Relaxed structures: TiV2NiSi2

Biaxial strain was applied to TiV2NiSi2 in the (0001) plane. Positive strain is tensile. Indices refer to the conventional cell of the ordered crystal (R-3m). The atoms and the rest of the lattice relaxed, so that the only stress is the imposed one.

TiV2NiSi2 (R-3m), relaxed in PBEsol (GPAW):
{"group": "R-3m", "cell": {"a": 3.695, "c": 23.213}, "sites": [["Ni", "3a", 0, 0, 0], ["Si", "6c", 0, 0, 0.1022], ["Ti", "3b", 0, 0, 0.5], ["V", "6c", 0, 0, 0.3775]]}

TiV2NiSi2 (R-3m), -1.5% biaxial strain in the (0001) plane, relaxed in r2SCAN (VASP):
{"group": "R-3m", "cell": {"a": 3.669, "c": 23.593}, "sites": [["Ni", "3a", 0, 0, 0], ["Si", "6c", 0, 0, 0.1016], ["Ti", "3b", 0, 0, 0.5], ["V", "6c", 0, 0, 0.3776]]}

TiV2NiSi2 (R-3m), -1.5% biaxial strain in the (0001) plane, relaxed in PBEsol (GPAW):
{"group": "R-3m", "cell": {"a": 3.639, "c": 23.582}, "sites": [["Ni", "3a", 0, 0, 0], ["Si", "6c", 0, 0, 0.1025], ["Ti", "3b", 0, 0, 0.5], ["V", "6c", 0, 0, 0.3779]]}

TiV2NiSi2 (R-3m), -3% biaxial strain in the (0001) plane, relaxed in r2SCAN (VASP):
{"group": "R-3m", "cell": {"a": 3.613, "c": 23.998}, "sites": [["Ni", "3a", 0, 0, 0], ["Si", "6c", 0, 0, 0.1019], ["Ti", "3b", 0, 0, 0.5], ["V", "6c", 0, 0, 0.378]]}

TiV2NiSi2 (R-3m), -3% biaxial strain in the (0001) plane, relaxed in PBEsol (GPAW):
{"group": "R-3m", "cell": {"a": 3.584, "c": 24.035}, "sites": [["Ni", "3a", 0, 0, 0], ["Si", "6c", 0, 0, 0.1029], ["Ti", "3b", 0, 0, 0.5], ["V", "6c", 0, 0, 0.3783]]}

TiV2NiSi2 (R-3m), -4.5% biaxial strain in the (0001) plane, relaxed in r2SCAN (VASP):
{"group": "R-3m", "cell": {"a": 3.558, "c": 24.459}, "sites": [["Ni", "3a", 0, 0, 0], ["Si", "6c", 0, 0, 0.1024], ["Ti", "3b", 0, 0, 0.5], ["V", "6c", 0, 0, 0.3785]]}

TiV2NiSi2 (R-3m), -4.5% biaxial strain in the (0001) plane, relaxed in PBEsol (GPAW):
{"group": "R-3m", "cell": {"a": 3.528, "c": 24.561}, "sites": [["Ni", "3a", 0, 0, 0], ["Si", "6c", 0, 0, 0.1034], ["Ti", "3b", 0, 0, 0.5], ["V", "6c", 0, 0, 0.3789]]}

TiV2NiSi2 (R-3m), -4.5% biaxial strain in the (0001) plane, other dimensions held, relaxed in r2SCAN (VASP):
{"group": "R-3m", "cell": {"a": 3.558, "c": 23.251}, "sites": [["Ni", "3a", 0, 0, 0], ["Si", "6c", 0, 0, 0.1027], ["Ti", "3b", 0, 0, 0.5], ["V", "6c", 0, 0, 0.3782]]}

TiV2NiSi2 (R-3m), -4.5% biaxial strain in the (0001) plane, other dimensions held, relaxed in PBEsol (GPAW):
{"group": "R-3m", "cell": {"a": 3.528, "c": 23.213}, "sites": [["Ni", "3a", 0, 0, 0], ["Si", "6c", 0, 0, 0.1036], ["Ti", "3b", 0, 0, 0.5], ["V", "6c", 0, 0, 0.3786]]}
